Computed properties of KCoO4 (I41/a)

This crystal was modelled from KRuO4 (I41/a) by replacing Ru by Co.

Method
PBE: plane-wave DFT (Quantum ESPRESSO), gave the structure
PET-OMat-S: machine-learned potential, relaxed for itself

Computing times, on virtual CPUs of a shared server
Method | k-points | One run
PBE (Quantum ESPRESSO) | 6×6×6 | 2.8 min on 16 CPUs
PET-OMat-S | n/a | under 1 s on 1 CPU
One run is the wall time to compute the 12-atom cell from scratch, at fixed geometry with those k-points, plus any analysis of its bands, orbitals and charges, which differs between methods.

Bulk KCoO4 was computed with parallel spins. At its relaxed geometry under PBE, one antiparallel start ends within 15 meV per magnetic atom, so the true order is left open.

Properties
Property | PBE | PET-OMat-S
Band gap (eV) | 0.43 | n/a
Formation energy (eV/atom) | −0.714 | n/a
Spin moment per atom (μB) | 0.33 | n/a
Volume per atom (Å³) | 16.86 | 16.71
Harmonic-mean electron mass (m_e) | 2.760 | n/a

In PBE the valence edge is mainly O p and Co d; the conduction edge is mainly O p and Co d. In VASP, PBE gives a harmonic-mean electron mass of 2.508 m_e.

Stability
At 0 K, PET-OMat-S finds it unstable against strain.

Structure
{"space_group": "I41/a (No. 88, origin choice 1)", "abc_angstrom": [5.414, 5.414, 13.806], "angles": [90, 90, 90], "sites": [["O", "16f", 0.24, 0.4346, 0.1826], ["K", "4b", 0, 0, 0.5], ["Co", "4a", 0, 0, 0]]}

K has 8 O at 2.90 to 2.91 Å; Co has 4 O at 1.64 Å.